Sn5GeSi3C (Cm)

This crystal was built from Sn5GeSi4 (Imm2; itself made from Si by substitution) by replacing 25% of the Si by C in an ordered pattern.

How was it computed?
Our DFT code relaxed the cell in r2SCAN, with our DFT code's soft PAW datasets, plane waves to 500 eV, Gaussian smearing of 0.1 eV. A copy was also relaxed with the machine-learned potential PET-MAD-S 1.6 and the hybrid HISS (our DFT code).

Computing times, on virtual CPUs of a shared AMD EPYC server
Method | k-points | One run
r2SCAN (our DFT code) | 7×7×7 | 3.4 min on 1 CPU
LAK (VASP) | 7×7×7 | not given
HISS (our DFT code) | 7×7×7 | 1.7 min on 12 CPUs
HSE06 (our DFT code) | 7×7×7 | 1.8 min on 12 CPUs
PET-MAD-S 1.6 | n/a | under 1 s on 1 CPU
One run is the wall time to compute the 10-atom cell from scratch, at fixed geometry with those k-points, plus any analysis of its bands, orbitals and charges, which differs between methods.

The formation energy's elemental references include diamond-cubic C. HISS tends to make a metal's bands too wide and its moments too large, so a GGA is often nearer to measurement. HISS is a doubly range-separated hybrid on PBE, with exact exchange only at middle range. The density of states is a broadened average over interpolated bands, and can be 20% or more from the value at the Fermi level itself.

Where are the atoms?
Monoclinic, Cm (No. 8), with a = 21.476 Å, b = 4.125 Å, c = 5.839 Å, β = 105.6°
C 2a (0.2969, 0, 0.563)
Si 2a (0.7107, 0, 0.970), 2a (0.1025, 0, 0.354), 2a (0.8967, 0, 0.159)
Ge 2a (0.0003, 0, 0.448)
Sn 2a (0.8025, 0, 0.369), 2a (0.2102, 0, 0.702), 2a (0.6045, 0, 0.094), 2a (0.4937, 0, 0.713), 2a (0.3819, 0, 0.878)

What is known of its stability?
At 0 K, r2SCAN finds no imaginary vibration at the zone centre. In r2SCAN it is unstable against its elements.

What does the calculation predict?
Property | r2SCAN | PET-MAD-S 1.6 | HISS
Formation energy (eV/atom) | 0.328 | 0.333 | n/a
Volume per atom (Å³) | 24.91 | 24.87 | 24.31
Bulk modulus (GPa) | n/a | 65 | n/a
Density of states within 0.4 eV of E_F (states/eV per atom) | 0.07 | n/a | n/a

It has no band gap in r2SCAN. It has none in HSE06 either.